Relaxed structures: Pt4SiGe3

Biaxial strain was applied to Pt4SiGe3 in the (100) plane. Positive strain is tensile. Indices refer to the conventional cell of the ordered crystal (Pm). The atoms and the rest of the lattice relaxed, so that the only stress is the imposed one.

Pt4SiGe3 (Pm), relaxed in PBEsol (GPAW):
{"group": "Pm", "cell": {"a": 5.719, "b": 3.663, "c": 6.064, "beta": 90.17}, "sites": [["Ge", "1a", 0.1841, 0, 0.4142], ["Ge", "1a", 0.6824, 0, 0.0878], ["Ge", "1b", 0.3148, 0.5, 0.913], ["Pt", "1a", 0.5079, 0, 0.6889], ["Pt", "1a", 0.994, 0, 0.7992], ["Pt", "1b", 0.5045, 0.5, 0.3171], ["Pt", "1b", 0.9967, 0.5, 0.1943], ["Si", "1b", 0.8156, 0.5, 0.5854]]}

Pt4SiGe3 (Pm), -2% biaxial strain in the (100) plane, relaxed in r2SCAN (VASP):
{"group": "Pm", "cell": {"a": 5.886, "b": 3.598, "c": 5.979, "beta": 90.27}, "sites": [["Ge", "1a", 0.1877, 0, 0.4172], ["Ge", "1a", 0.6834, 0, 0.0855], ["Ge", "1b", 0.3122, 0.5, 0.916], ["Pt", "1a", 0.5077, 0, 0.6919], ["Pt", "1a", 0.9892, 0, 0.7965], ["Pt", "1b", 0.507, 0.5, 0.3159], ["Pt", "1b", 0.9967, 0.5, 0.196], ["Si", "1b", 0.8161, 0.5, 0.581]]}

Pt4SiGe3 (Pm), -2% biaxial strain in the (100) plane, relaxed in PBEsol (GPAW):
{"group": "Pm", "cell": {"a": 5.857, "b": 3.59, "c": 5.943, "beta": 90.25}, "sites": [["Ge", "1a", 0.1862, 0, 0.4161], ["Ge", "1a", 0.6822, 0, 0.0866], ["Ge", "1b", 0.3133, 0.5, 0.9144], ["Pt", "1a", 0.512, 0, 0.6892], ["Pt", "1a", 0.9941, 0, 0.8003], ["Pt", "1b", 0.5025, 0.5, 0.3166], ["Pt", "1b", 0.9933, 0.5, 0.194], ["Si", "1b", 0.8164, 0.5, 0.5828]]}

Pt4SiGe3 (Pm), -1% biaxial strain in the (100) plane, relaxed in r2SCAN (VASP):
{"group": "Pm", "cell": {"a": 5.816, "b": 3.635, "c": 6.04, "beta": 90.23}, "sites": [["Ge", "1a", 0.1865, 0, 0.4162], ["Ge", "1a", 0.6838, 0, 0.0862], ["Ge", "1b", 0.3131, 0.5, 0.9154], ["Pt", "1a", 0.5055, 0, 0.6916], ["Pt", "1a", 0.9892, 0, 0.7959], ["Pt", "1b", 0.5078, 0.5, 0.3162], ["Pt", "1b", 0.9985, 0.5, 0.1961], ["Si", "1b", 0.8155, 0.5, 0.5823]]}

Pt4SiGe3 (Pm), -1% biaxial strain in the (100) plane, relaxed in PBEsol (GPAW):
{"group": "Pm", "cell": {"a": 5.785, "b": 3.627, "c": 6.004, "beta": 90.22}, "sites": [["Ge", "1a", 0.1849, 0, 0.4152], ["Ge", "1a", 0.6821, 0, 0.0872], ["Ge", "1b", 0.3143, 0.5, 0.9137], ["Pt", "1a", 0.5098, 0, 0.689], ["Pt", "1a", 0.994, 0, 0.8], ["Pt", "1b", 0.5035, 0.5, 0.3169], ["Pt", "1b", 0.9951, 0.5, 0.194], ["Si", "1b", 0.8162, 0.5, 0.584]]}

Pt4SiGe3 (Pm), +1% biaxial strain in the (100) plane, relaxed in r2SCAN (VASP):
{"group": "Pm", "cell": {"a": 5.694, "b": 3.708, "c": 6.162, "beta": 90.13}, "sites": [["Ge", "1a", 0.1864, 0, 0.4142], ["Ge", "1a", 0.6854, 0, 0.0875], ["Ge", "1b", 0.3126, 0.5, 0.9136], ["Pt", "1a", 0.5022, 0, 0.6918], ["Pt", "1a", 0.9892, 0, 0.7939], ["Pt", "1b", 0.0017, 0.5, 0.1976], ["Pt", "1b", 0.5095, 0.5, 0.3163], ["Si", "1b", 0.8131, 0.5, 0.5851]]}

Pt4SiGe3 (Pm), +1% biaxial strain in the (100) plane, relaxed in PBEsol (GPAW):
{"group": "Pm", "cell": {"a": 5.656, "b": 3.7, "c": 6.125, "beta": 90.12}, "sites": [["Ge", "1a", 0.1836, 0, 0.4132], ["Ge", "1a", 0.683, 0, 0.0886], ["Ge", "1b", 0.3151, 0.5, 0.9122], ["Pt", "1a", 0.5062, 0, 0.6889], ["Pt", "1a", 0.9938, 0, 0.7984], ["Pt", "1b", 0.5054, 0.5, 0.3172], ["Pt", "1b", 0.9984, 0.5, 0.1948], ["Si", "1b", 0.8145, 0.5, 0.5869]]}

Pt4SiGe3 (Pm), +2% biaxial strain in the (100) plane, relaxed in r2SCAN (VASP):
{"group": "Pm", "cell": {"a": 5.634, "b": 3.745, "c": 6.223, "beta": 90.06}, "sites": [["Ge", "1a", 0.1864, 0, 0.4133], ["Ge", "1a", 0.6867, 0, 0.0885], ["Ge", "1b", 0.3121, 0.5, 0.9125], ["Pt", "1a", 0.5008, 0, 0.6918], ["Pt", "1a", 0.9889, 0, 0.7927], ["Pt", "1b", 0.0034, 0.5, 0.1984], ["Pt", "1b", 0.5104, 0.5, 0.3161], ["Si", "1b", 0.8112, 0.5, 0.5867]]}

Pt4SiGe3 (Pm), +2% biaxial strain in the (100) plane, relaxed in PBEsol (GPAW):
{"group": "Pm", "cell": {"a": 5.595, "b": 3.736, "c": 6.186, "beta": 90.07}, "sites": [["Ge", "1a", 0.1832, 0, 0.4123], ["Ge", "1a", 0.6838, 0, 0.0896], ["Ge", "1b", 0.3149, 0.5, 0.911], ["Pt", "1a", 0.5047, 0, 0.6888], ["Pt", "1a", 0.9934, 0, 0.7974], ["Pt", "1b", 0.0002, 0.5, 0.1954], ["Pt", "1b", 0.5065, 0.5, 0.3171], ["Si", "1b", 0.8132, 0.5, 0.5884]]}

Pt4SiGe3 (Pm), +2% biaxial strain in the (100) plane, other dimensions held, relaxed in r2SCAN (VASP):
{"group": "Pm", "cell": {"a": 5.754, "b": 3.745, "c": 6.223, "beta": 90.19}, "sites": [["Ge", "1a", 0.1886, 0, 0.4138], ["Ge", "1a", 0.688, 0, 0.0882], ["Ge", "1b", 0.3105, 0.5, 0.9132], ["Pt", "1a", 0.4983, 0, 0.6936], ["Pt", "1a", 0.9847, 0, 0.7906], ["Pt", "1b", 0.0053, 0.5, 0.1991], ["Pt", "1b", 0.5135, 0.5, 0.3161], ["Si", "1b", 0.8111, 0.5, 0.5855]]}

Pt4SiGe3 (Pm), +2% biaxial strain in the (100) plane, other dimensions held, relaxed in PBEsol (GPAW):
{"group": "Pm", "cell": {"a": 5.719, "b": 3.736, "c": 6.186, "beta": 90.17}, "sites": [["Ge", "1a", 0.1862, 0, 0.413], ["Ge", "1a", 0.6857, 0, 0.089], ["Ge", "1b", 0.3124, 0.5, 0.9118], ["Pt", "1a", 0.5033, 0, 0.6905], ["Pt", "1a", 0.9901, 0, 0.7954], ["Pt", "1b", 0.0014, 0.5, 0.1966], ["Pt", "1b", 0.5089, 0.5, 0.3166], ["Si", "1b", 0.8122, 0.5, 0.5871]]}
